Relaxed structures: Zn8S5Se3

A uniaxial stress strained Zn8S5Se3 along [1-100]. Positive strain is tensile. The atoms and the rest of the lattice relaxed, so that the only stress is the imposed one.

Zn8S5Se3 (P3m1), -2% uniaxial strain along [1-100], relaxed in r2SCAN (VASP):
{"group": "Cm", "cell": {"a": 6.585, "b": 3.911, "c": 25.52, "beta": 90.02}, "sites": [["S", "2a", 0.1721, 0.5, 0.2226], ["S", "2a", 0.1726, 0.5, 0.7175], ["S", "2a", 0.333, 0, 0.3437], ["S", "2a", 0.3333, 0, 0.8385], ["S", "2a", 0.3339, 0, 0.5962], ["Se", "2a", 0.3325, 0, 0.0954], ["Se", "2a", 0.4941, 0.5, 0.4692], ["Se", "2a", 0.4941, 0.5, 0.9642], ["Zn", "2a", 0.1701, 0.5, 0.1313], ["Zn", "2a", 0.171, 0.5, 0.6258], ["Zn", "2a", 0.3319, 0, 0.5052], ["Zn", "2a", 0.332, 0, 0.9999], ["Zn", "2a", 0.3349, 0, 0.2522], ["Zn", "2a", 0.3353, 0, 0.7471], ["Zn", "2a", 0.4961, 0.5, 0.3731], ["Zn", "2a", 0.4963, 0.5, 0.868]]}

Zn8S5Se3 (P3m1), -2% uniaxial strain along [1-100], relaxed in PBEsol (VASP):
{"group": "Cm", "cell": {"a": 6.551, "b": 3.892, "c": 25.392, "beta": 90.04}, "sites": [["S", "2a", 0.1733, 0.5, 0.2228], ["S", "2a", 0.1735, 0.5, 0.7175], ["S", "2a", 0.3324, 0, 0.5963], ["S", "2a", 0.3343, 0, 0.8384], ["S", "2a", 0.3344, 0, 0.3437], ["Se", "2a", 0.3321, 0, 0.0954], ["Se", "2a", 0.4926, 0.5, 0.4692], ["Se", "2a", 0.4928, 0.5, 0.964], ["Zn", "2a", 0.1695, 0.5, 0.6258], ["Zn", "2a", 0.1699, 0.5, 0.1316], ["Zn", "2a", 0.3304, 0, 0.5053], ["Zn", "2a", 0.3305, 0, 0.9999], ["Zn", "2a", 0.3363, 0, 0.2522], ["Zn", "2a", 0.3365, 0, 0.747], ["Zn", "2a", 0.4973, 0.5, 0.8678], ["Zn", "2a", 0.4975, 0.5, 0.373]]}

Zn8S5Se3 (P3m1), -1% uniaxial strain along [1-100], relaxed in r2SCAN (VASP):
{"group": "Cm", "cell": {"a": 6.652, "b": 3.895, "c": 25.472, "beta": 90.02}, "sites": [["S", "2a", 0.1693, 0.5, 0.7176], ["S", "2a", 0.1696, 0.5, 0.2229], ["S", "2a", 0.3319, 0, 0.5962], ["S", "2a", 0.3343, 0, 0.8386], ["S", "2a", 0.3345, 0, 0.3438], ["Se", "2a", 0.3325, 0, 0.0956], ["Se", "2a", 0.4969, 0.5, 0.9643], ["Se", "2a", 0.4969, 0.5, 0.4693], ["Zn", "2a", 0.1668, 0.5, 0.6257], ["Zn", "2a", 0.168, 0.5, 0.1315], ["Zn", "2a", 0.3324, 0, 0.9998], ["Zn", "2a", 0.3324, 0, 0.5049], ["Zn", "2a", 0.3342, 0, 0.7469], ["Zn", "2a", 0.3346, 0, 0.2521], ["Zn", "2a", 0.4994, 0.5, 0.8679], ["Zn", "2a", 0.4996, 0.5, 0.3729]]}

Zn8S5Se3 (P3m1), -1% uniaxial strain along [1-100], relaxed in PBEsol (VASP):
{"group": "Cm", "cell": {"a": 6.618, "b": 3.875, "c": 25.349, "beta": 90.02}, "sites": [["S", "2a", 0.17, 0.5, 0.7176], ["S", "2a", 0.17, 0.5, 0.2229], ["S", "2a", 0.3331, 0, 0.5964], ["S", "2a", 0.3338, 0, 0.3438], ["S", "2a", 0.3339, 0, 0.8386], ["Se", "2a", 0.3332, 0, 0.0955], ["Se", "2a", 0.496, 0.5, 0.9641], ["Se", "2a", 0.496, 0.5, 0.4693], ["Zn", "2a", 0.1683, 0.5, 0.6258], ["Zn", "2a", 0.1688, 0.5, 0.1315], ["Zn", "2a", 0.3314, 0, 0.9998], ["Zn", "2a", 0.3314, 0, 0.5052], ["Zn", "2a", 0.3349, 0, 0.7469], ["Zn", "2a", 0.3349, 0, 0.2521], ["Zn", "2a", 0.4987, 0.5, 0.3729], ["Zn", "2a", 0.4988, 0.5, 0.8677]]}

Zn8S5Se3 (P3m1), +1% uniaxial strain along [1-100], relaxed in r2SCAN (VASP):
{"group": "Cm", "cell": {"a": 6.786, "b": 3.865, "c": 25.38, "beta": 90.03}, "sites": [["S", "2a", 0.1658, 0.5, 0.5963], ["S", "2a", 0.1672, 0.5, 0.8388], ["S", "2a", 0.1673, 0.5, 0.344], ["S", "2a", 0.3352, 0, 0.7178], ["S", "2a", 0.3357, 0, 0.223], ["Se", "2a", 0.1674, 0.5, 0.0958], ["Se", "2a", 0.4968, 0.5, 0.4696], ["Se", "2a", 0.4971, 0.5, 0.9646], ["Zn", "2a", 0.1655, 0.5, 0.5046], ["Zn", "2a", 0.1658, 0.5, 0.9995], ["Zn", "2a", 0.1668, 0.5, 0.7467], ["Zn", "2a", 0.1673, 0.5, 0.2519], ["Zn", "2a", 0.3341, 0, 0.6255], ["Zn", "2a", 0.3362, 0, 0.1312], ["Zn", "2a", 0.4992, 0.5, 0.8678], ["Zn", "2a", 0.4993, 0.5, 0.3728]]}

Zn8S5Se3 (P3m1), +1% uniaxial strain along [1-100], relaxed in PBEsol (VASP):
{"group": "Cm", "cell": {"a": 6.751, "b": 3.844, "c": 25.255, "beta": 90.02}, "sites": [["S", "2a", 0.1662, 0.5, 0.5966], ["S", "2a", 0.1672, 0.5, 0.8388], ["S", "2a", 0.1673, 0.5, 0.344], ["S", "2a", 0.3365, 0, 0.7179], ["S", "2a", 0.3367, 0, 0.2231], ["Se", "2a", 0.1661, 0.5, 0.0957], ["Se", "2a", 0.4963, 0.5, 0.9644], ["Se", "2a", 0.4963, 0.5, 0.4695], ["Zn", "2a", 0.1649, 0.5, 0.9995], ["Zn", "2a", 0.165, 0.5, 0.5049], ["Zn", "2a", 0.1682, 0.5, 0.7467], ["Zn", "2a", 0.1684, 0.5, 0.2519], ["Zn", "2a", 0.3346, 0, 0.6256], ["Zn", "2a", 0.3349, 0, 0.1312], ["Zn", "2a", 0.499, 0.5, 0.8675], ["Zn", "2a", 0.499, 0.5, 0.3727]]}

Zn8S5Se3 (P3m1), +2% uniaxial strain along [1-100], relaxed in r2SCAN (VASP):
{"group": "Cm", "cell": {"a": 6.853, "b": 3.851, "c": 25.331, "beta": 90.02}, "sites": [["S", "2a", 0.1654, 0.5, 0.5965], ["S", "2a", 0.1665, 0.5, 0.3441], ["S", "2a", 0.1684, 0.5, 0.8389], ["S", "2a", 0.3386, 0, 0.2231], ["S", "2a", 0.3402, 0, 0.7179], ["Se", "2a", 0.1669, 0.5, 0.0959], ["Se", "2a", 0.4927, 0.5, 0.4697], ["Se", "2a", 0.4934, 0.5, 0.9647], ["Zn", "2a", 0.1631, 0.5, 0.5045], ["Zn", "2a", 0.1637, 0.5, 0.9994], ["Zn", "2a", 0.1687, 0.5, 0.2518], ["Zn", "2a", 0.1707, 0.5, 0.7466], ["Zn", "2a", 0.3351, 0, 0.6255], ["Zn", "2a", 0.3375, 0, 0.131], ["Zn", "2a", 0.4968, 0.5, 0.3727], ["Zn", "2a", 0.4989, 0.5, 0.8677]]}

Zn8S5Se3 (P3m1), +2% uniaxial strain along [1-100], relaxed in PBEsol (VASP):
{"group": "Cm", "cell": {"a": 6.818, "b": 3.829, "c": 25.204, "beta": 90.03}, "sites": [["S", "2a", 0.1656, 0.5, 0.5967], ["S", "2a", 0.1677, 0.5, 0.3441], ["S", "2a", 0.168, 0.5, 0.8389], ["S", "2a", 0.3394, 0, 0.2232], ["S", "2a", 0.3398, 0, 0.718], ["Se", "2a", 0.1653, 0.5, 0.0958], ["Se", "2a", 0.4931, 0.5, 0.4697], ["Se", "2a", 0.4931, 0.5, 0.9645], ["Zn", "2a", 0.1636, 0.5, 0.5048], ["Zn", "2a", 0.1637, 0.5, 0.9994], ["Zn", "2a", 0.1697, 0.5, 0.2518], ["Zn", "2a", 0.1701, 0.5, 0.7466], ["Zn", "2a", 0.3355, 0, 0.6255], ["Zn", "2a", 0.3359, 0, 0.1311], ["Zn", "2a", 0.498, 0.5, 0.3726], ["Zn", "2a", 0.4983, 0.5, 0.8674]]}

Zn8S5Se3 (P3m1), +2% uniaxial strain along [1-100], other dimensions held, relaxed in r2SCAN (VASP):
{"group": "Cm", "cell": {"a": 6.853, "b": 3.879, "c": 25.428, "beta": 90.0}, "sites": [["S", "2a", 0.1652, 0.5, 0.4037], ["S", "2a", 0.1682, 0.5, 0.6559], ["S", "2a", 0.1688, 0.5, 0.1611], ["S", "2a", 0.337, 0, 0.2822], ["S", "2a", 0.3372, 0, 0.7769], ["Se", "2a", 0.1667, 0.5, 0.9041], ["Se", "2a", 0.4945, 0.5, 0.5303], ["Se", "2a", 0.495, 0.5, 0.0352], ["Zn", "2a", 0.0005, 0, 0.1322], ["Zn", "2a", 0.1637, 0.5, 0.4956], ["Zn", "2a", 0.1641, 0.5, 0.0006], ["Zn", "2a", 0.168, 0.5, 0.2533], ["Zn", "2a", 0.1681, 0.5, 0.7481], ["Zn", "2a", 0.3338, 0, 0.3747], ["Zn", "2a", 0.3362, 0, 0.869], ["Zn", "2a", 0.4997, 0.5, 0.6272]]}

Zn8S5Se3 (P3m1), +2% uniaxial strain along [1-100], other dimensions held, relaxed in PBEsol (VASP):
{"group": "Cm", "cell": {"a": 6.818, "b": 3.859, "c": 25.304, "beta": 90.0}, "sites": [["S", "2a", 0.1659, 0.5, 0.4034], ["S", "2a", 0.1675, 0.5, 0.656], ["S", "2a", 0.1676, 0.5, 0.1611], ["S", "2a", 0.3377, 0, 0.7768], ["S", "2a", 0.3379, 0, 0.282], ["Se", "2a", 0.1656, 0.5, 0.9042], ["Se", "2a", 0.495, 0.5, 0.0354], ["Se", "2a", 0.4952, 0.5, 0.5303], ["Zn", "2a", 0.1644, 0.5, 0.0006], ["Zn", "2a", 0.1646, 0.5, 0.4952], ["Zn", "2a", 0.1689, 0.5, 0.7482], ["Zn", "2a", 0.1691, 0.5, 0.2534], ["Zn", "2a", 0.3348, 0, 0.3745], ["Zn", "2a", 0.335, 0, 0.8689], ["Zn", "2a", 0.4987, 0.5, 0.6274], ["Zn", "2a", 0.4988, 0.5, 0.1325]]}
